Crystal record: Sr2PdGa3 (Fmmm)

This crystal was modelled from Sr2PdGa3 (P-6m2; itself a constructed crystal) by relaxing it anew from a structure of space group Fmmm.

We optimised the atoms and lattice with plane-wave r2SCAN in VASP, keeping the symmetry. For comparison we relaxed it with PBEsol (VASP), the machine-learned potential PET-MAD-S 1.6 and BEEF-vdW (VASP).

Computing times, on virtual CPUs of a shared Intel Xeon server
Method | k-points | One run
r2SCAN (VASP) | 6×6×6 | not given
r2SCAN (GPAW) | 6×6×6 | 8.5 min on 8 CPUs
PBEsol (VASP) | 6×6×6 | not given
BEEF-vdW (VASP) | 6×6×6 | not given
PET-MAD-S 1.6 | n/a | under 1 s on 1 CPU
One run is the wall time to compute the 12-atom cell from scratch, at fixed geometry with those k-points, plus any analysis of its bands, orbitals and charges, which differs between methods.

BEEF-vdW is a GGA with nonlocal correlation for dispersion forces, fitted with surface chemistry in mind. The density of states is a broadened average over interpolated bands, and can be 20% or more from the value at the Fermi level itself.

The crystal is orthorhombic (Fmmm). Its primitive cell in extended XYZ format, in Å:
12
Lattice="0 4.6052 7.4412 4.4218 0 7.4412 4.4218 4.6052 0" pbc="T T T"
Ga 4.422 4.605 4.956
Ga 4.422 4.605 9.926
Ga 6.601 4.605 6.182
Ga 2.242 4.605 8.7
Ga 2.242 4.605 6.182
Ga 6.601 4.605 8.7
Sr 2.211 2.303 3.721
Sr 6.633 6.908 11.162
Sr 4.422 2.17 7.441
Sr 4.422 7.04 7.441
Pd 4.422 4.605 2.447
Pd 4.422 4.605 12.435

Formation energy (eV/atom): r2SCAN gives −0.610, PBEsol gives −0.540, PET-MAD-S 1.6 gives −0.626, BEEF-vdW gives −0.560
Volume per atom (Å³): r2SCAN gives 25.25, PBEsol gives 24.30, PET-MAD-S 1.6 gives 25.20, BEEF-vdW gives 26.17
Bulk modulus (GPa): PET-MAD-S 1.6 gives 49
Density of states within 0.4 eV of E_F (states/eV per atom): r2SCAN gives 0.59, PBEsol gives 0.67, BEEF-vdW gives 0.68

It has no band gap in r2SCAN.

At 0 K, PET-MAD-S 1.6 finds no imaginary vibration in a supercell of 24 atoms. In r2SCAN another structure, of space group P-6m2, lies 27 meV/atom lower.